Relaxed structures: MoWS2Se2

In MoWS2Se2, every Mo atom was replaced by Ti, V, Sn or Re. Each began in the structure of MoWS2Se2, and the atoms and the lattice relaxed within its symmetry.

MoWS2Se2 (Cm), relaxed in r2SCAN+rVV10:
{"group": "Cm", "cell": {"a": 12.936, "b": 3.24, "c": 5.597, "beta": 97.05}, "sites": [["Mo", "2a", 0.0001, 0.5, 0.1679], ["S", "2a", 0.1172, 0.5, 0.8661], ["S", "2a", 0.3821, 0.5, 0.3003], ["Se", "2a", 0.1332, 0, 0.3706], ["Se", "2a", 0.3668, 0, 0.7961], ["W", "2a", 0.4995, 0.5, 0.6653]]}

TiWS2Se2 (Cm), relaxed in r2SCAN+rVV10:
{"group": "Cm", "cell": {"a": 12.651, "b": 3.29, "c": 5.779, "beta": 97.52}, "sites": [["S", "2a", 0.1147, 0.5, 0.8647], ["S", "2a", 0.3802, 0.5, 0.2966], ["Se", "2a", 0.1377, 0, 0.3747], ["Se", "2a", 0.3674, 0, 0.7919], ["Ti", "2a", 0.4999, 0, 0.1833], ["W", "2a", 0.4991, 0.5, 0.6551]]}

TiWS2Se2 (Cm), relaxed in rVV10:
{"group": "Cm", "cell": {"a": 12.648, "b": 3.335, "c": 5.849, "beta": 97.27}, "sites": [["S", "2a", 0.1159, 0.5, 0.8648], ["S", "2a", 0.3797, 0.5, 0.2967], ["Se", "2a", 0.1402, 0, 0.3737], ["Se", "2a", 0.3643, 0, 0.7929], ["Ti", "2a", 0.5, 0, 0.1817], ["W", "2a", 0.499, 0.5, 0.6565]]}

VWS2Se2 (Cm), relaxed in rVV10:
{"group": "Cm", "cell": {"a": 12.548, "b": 3.292, "c": 5.699, "beta": 97.4}, "sites": [["S", "2a", 0.1176, 0.5, 0.8733], ["S", "2a", 0.3833, 0.5, 0.2921], ["Se", "2a", 0.1367, 0, 0.3666], ["Se", "2a", 0.3626, 0, 0.8003], ["V", "2a", 0.0001, 0.5, 0.1717], ["W", "2a", 0.4987, 0.5, 0.6623]]}

SnWS2Se2 (Cm), relaxed in r2SCAN+rVV10:
{"group": "Cm", "cell": {"a": 12.637, "b": 3.38, "c": 6.455, "beta": 98.24}, "sites": [["S", "2a", 0.1169, 0.5, 0.8327], ["S", "2a", 0.3802, 0.5, 0.3377], ["Se", "2a", 0.1376, 0, 0.4096], ["Se", "2a", 0.3658, 0, 0.7707], ["Sn", "2a", 0.0001, 0.5, 0.1576], ["W", "2a", 0.4982, 0.5, 0.658]]}

SnWS2Se2 (Cm), relaxed in rVV10:
{"group": "Cm", "cell": {"a": 12.354, "b": 3.469, "c": 6.717, "beta": 97.82}, "sites": [["S", "2a", 0.1231, 0, 0.6543], ["S", "2a", 0.3833, 0, 0.1818], ["Se", "2a", 0.1407, 0.5, 0.2288], ["Se", "2a", 0.3544, 0.5, 0.5794], ["Sn", "2a", 0.4914, 0, 0.8412], ["W", "2a", 0.008, 0, 0.3482]]}

ReWS2Se2 (Cm), relaxed in r2SCAN+rVV10 (doubtful):
{"group": "Cm", "cell": {"a": 12.955, "b": 3.209, "c": 5.603, "beta": 97.39}, "sites": [["Re", "2a", 0.4994, 0, 0.1443], ["S", "2a", 0.1225, 0.5, 0.87], ["S", "2a", 0.388, 0.5, 0.3007], ["Se", "2a", 0.1284, 0, 0.3723], ["Se", "2a", 0.3611, 0, 0.7916], ["W", "2a", 0.4996, 0.5, 0.6875]]}

ReWS2Se2 (Cm), relaxed in rVV10:
{"group": "Cm", "cell": {"a": 12.992, "b": 3.255, "c": 5.681, "beta": 97.36}, "sites": [["Re", "2a", 0.4992, 0, 0.1441], ["S", "2a", 0.1241, 0.5, 0.8699], ["S", "2a", 0.3866, 0.5, 0.301], ["Se", "2a", 0.1312, 0, 0.3728], ["Se", "2a", 0.3583, 0, 0.7908], ["W", "2a", 0.4996, 0.5, 0.6876]]}

VWS2Se2 (Cm), held on the lattice of MoWS2Se2, relaxed in r2SCAN+rVV10:
{"group": "Cm", "cell": {"a": 12.935, "b": 3.24, "c": 5.598, "beta": 97.05}, "sites": [["S", "2a", 0.1128, 0.5, 0.8717], ["S", "2a", 0.387, 0.5, 0.2931], ["Se", "2a", 0.1309, 0, 0.3648], ["Se", "2a", 0.3693, 0, 0.8022], ["V", "2a", 0.0001, 0.5, 0.1743], ["W", "2a", 0.4989, 0.5, 0.6603]]}

VWS2Se2 (Cm), held on the lattice of MoWS2Se2, relaxed in rVV10:
{"group": "Cm", "cell": {"a": 12.916, "b": 3.288, "c": 5.678, "beta": 96.99}, "sites": [["S", "2a", 0.1145, 0.5, 0.8715], ["S", "2a", 0.3861, 0.5, 0.2934], ["Se", "2a", 0.1335, 0, 0.365], ["Se", "2a", 0.366, 0, 0.802], ["V", "2a", 0.0002, 0.5, 0.1727], ["W", "2a", 0.4987, 0.5, 0.6617]]}
